Relaxed structures: SmNiSi

In SmNiSi, every Sm atom was replaced by Y, La, Pr or Gd. Each began in the structure of SmNiSi, and the atoms and the lattice relaxed within its symmetry.

SmNiSi (I41md), spin-polarized, relaxed in HSE06 (our DFT code):
{"group": "I4_1md", "cell": {"a": 4.051, "c": 13.798}, "sites": [["Ni", "4a", 0, 0, 0.5875], ["Si", "4a", 0, 0, 0.4191], ["Sm", "4a", 0, 0, 0.0004]]}

YNiSi (I41md), relaxed in HISS (our DFT code):
{"group": "I4_1md", "cell": {"a": 3.987, "c": 13.501}, "sites": [["Ni", "4a", 0, 0, 0.5878], ["Si", "4a", 0, 0, 0.4188], ["Y", "4a", 0, 0, 0.0004]]}

YNiSi (I41md), relaxed in HSE06 (our DFT code):
{"group": "I4_1md", "cell": {"a": 3.993, "c": 13.538}, "sites": [["Ni", "4a", 0, 0, 0.5877], ["Si", "4a", 0, 0, 0.4188], ["Y", "4a", 0, 0, 0.0005]]}

LaNiSi (I41md), relaxed in PBEsol (our DFT code):
{"group": "I4_1md", "cell": {"a": 4.142, "c": 13.797}, "sites": [["La", "4a", 0, 0, 0.9991], ["Ni", "4a", 0, 0, 0.5887], ["Si", "4a", 0, 0, 0.4192]]}

LaNiSi (I41md), relaxed in HISS (our DFT code):
{"group": "I4_1md", "cell": {"a": 4.173, "c": 13.97}, "sites": [["La", "4a", 0, 0, 0.999], ["Ni", "4a", 0, 0, 0.5885], ["Si", "4a", 0, 0, 0.4195]]}

LaNiSi (I41md), relaxed in HSE06 (our DFT code):
{"group": "I4_1md", "cell": {"a": 4.175, "c": 13.987}, "sites": [["La", "4a", 0, 0, 0.999], ["Ni", "4a", 0, 0, 0.5885], ["Si", "4a", 0, 0, 0.4195]]}

PrNiSi (I41md), spin-polarized, relaxed in PBEsol (our DFT code):
{"group": "I4_1md", "cell": {"a": 3.979, "c": 13.837}, "sites": [["Ni", "4a", 0, 0, 0.5865], ["Pr", "4a", 0, 0, 0.0011], ["Si", "4a", 0, 0, 0.4194]]}

PrNiSi (I41md), spin-polarized, relaxed in r2SCAN (VASP):
{"group": "I4_1md", "cell": {"a": 4.101, "c": 13.92}, "sites": [["Ni", "4a", 0, 0, 0.5875], ["Pr", "4a", 0, 0, 0.0003], ["Si", "4a", 0, 0, 0.4193]]}

PrNiSi (I41md), spin-polarized, relaxed in HISS (our DFT code):
{"group": "I4_1md", "cell": {"a": 4.107, "c": 13.834}, "sites": [["Ni", "4a", 0, 0, 0.5886], ["Pr", "4a", 0, 0, 0.9993], ["Si", "4a", 0, 0, 0.4192]]}

PrNiSi (I41md), spin-polarized, relaxed in HSE06 (our DFT code):
{"group": "I4_1md", "cell": {"a": 4.106, "c": 13.86}, "sites": [["Ni", "4a", 0, 0, 0.5885], ["Pr", "4a", 0, 0, 0.9993], ["Si", "4a", 0, 0, 0.4192]]}

GdNiSi (I41md), spin-polarized, relaxed in r2SCAN (VASP):
{"group": "I4_1md", "cell": {"a": 4.024, "c": 13.611}, "sites": [["Gd", "4a", 0, 0, 0.0002], ["Ni", "4a", 0, 0, 0.5878], ["Si", "4a", 0, 0, 0.4189]]}

GdNiSi (I41md), spin-polarized, relaxed in HISS (our DFT code):
{"group": "I4_1md", "cell": {"a": 4.027, "c": 13.572}, "sites": [["Gd", "4a", 0, 0, 0.0002], ["Ni", "4a", 0, 0, 0.588], ["Si", "4a", 0, 0, 0.4188]]}

GdNiSi (I41md), spin-polarized, relaxed in HSE06 (our DFT code):
{"group": "I4_1md", "cell": {"a": 4.033, "c": 13.61}, "sites": [["Gd", "4a", 0, 0, 0.0003], ["Ni", "4a", 0, 0, 0.5879], ["Si", "4a", 0, 0, 0.4188]]}

LaNiSi (I41md), held on the lattice of SmNiSi, relaxed in PBEsol (our DFT code):
{"group": "I4_1md", "cell": {"a": 4.045, "c": 13.603}, "sites": [["La", "4a", 0, 0, 0.9997], ["Ni", "4a", 0, 0, 0.5882], ["Si", "4a", 0, 0, 0.4191]]}

LaNiSi (I41md), held on the lattice of SmNiSi, relaxed in r2SCAN (VASP):
{"group": "I4_1md", "cell": {"a": 4.109, "c": 13.72}, "sites": [["La", "4a", 0, 0, 0.9992], ["Ni", "4a", 0, 0, 0.5886], ["Si", "4a", 0, 0, 0.4192]]}

LaNiSi (I41md), held on the lattice of SmNiSi, relaxed in HISS (our DFT code):
{"group": "I4_1md", "cell": {"a": 4.047, "c": 13.711}, "sites": [["La", "4a", 0, 0, 0.9997], ["Ni", "4a", 0, 0, 0.5879], ["Si", "4a", 0, 0, 0.4194]]}

LaNiSi (I41md), held on the lattice of SmNiSi, relaxed in HSE06 (our DFT code):
{"group": "I4_1md", "cell": {"a": 4.051, "c": 13.8}, "sites": [["La", "4a", 0, 0, 0.9999], ["Ni", "4a", 0, 0, 0.5877], ["Si", "4a", 0, 0, 0.4194]]}
